Relaxed structures: YLuAl2O6

In YLuAl2O6, every Lu atom was replaced by Sc or La. Each began in the structure of YLuAl2O6, and the atoms and the lattice relaxed within its symmetry.

YScAl2O6 (P-3m1), unstable to distortion according to a learned potential, relaxed in r2SCAN (VASP):
{"group": "P-3m1", "cell": {"a": 3.334, "c": 11.481}, "sites": [["Al", "2d", "1/3", "2/3", 0.2431], ["O", "2c", 0, 0, 0.243], ["O", "2d", "1/3", "2/3", 0.084], ["O", "2d", "1/3", "2/3", 0.403], ["Sc", "1a", 0, 0, 0], ["Y", "1b", 0, 0, 0.5]]}

YLaAl2O6 (P-3m1), unstable to distortion according to a learned potential, relaxed in r2SCAN (VASP):
{"group": "P-3m1", "cell": {"a": 3.578, "c": 11.366}, "sites": [["Al", "2d", "1/3", "2/3", 0.2588], ["La", "1a", 0, 0, 0], ["O", "2c", 0, 0, 0.2594], ["O", "2d", "1/3", "2/3", 0.1016], ["O", "2d", "1/3", "2/3", 0.4146], ["Y", "1b", 0, 0, 0.5]]}

YScAl2O6 (P-3m1), held on the lattice of YLuAl2O6, relaxed in r2SCAN (VASP):
{"group": "P-3m1", "cell": {"a": 3.414, "c": 11.436}, "sites": [["Al", "2d", "1/3", "2/3", 0.2432], ["O", "2c", 0, 0, 0.243], ["O", "2d", "1/3", "2/3", 0.0833], ["O", "2d", "1/3", "2/3", 0.4041], ["Sc", "1a", 0, 0, 0], ["Y", "1b", 0, 0, 0.5]]}

YScAl2O6 (P-3m1), held on the lattice of YLuAl2O6, relaxed in PBEsol (VASP):
{"group": "P-3m1", "cell": {"a": 3.407, "c": 11.426}, "sites": [["Al", "2d", "1/3", "2/3", 0.2431], ["O", "2c", 0, 0, 0.2429], ["O", "2d", "1/3", "2/3", 0.0824], ["O", "2d", "1/3", "2/3", 0.4049], ["Sc", "1a", 0, 0, 0], ["Y", "1b", 0, 0, 0.5]]}
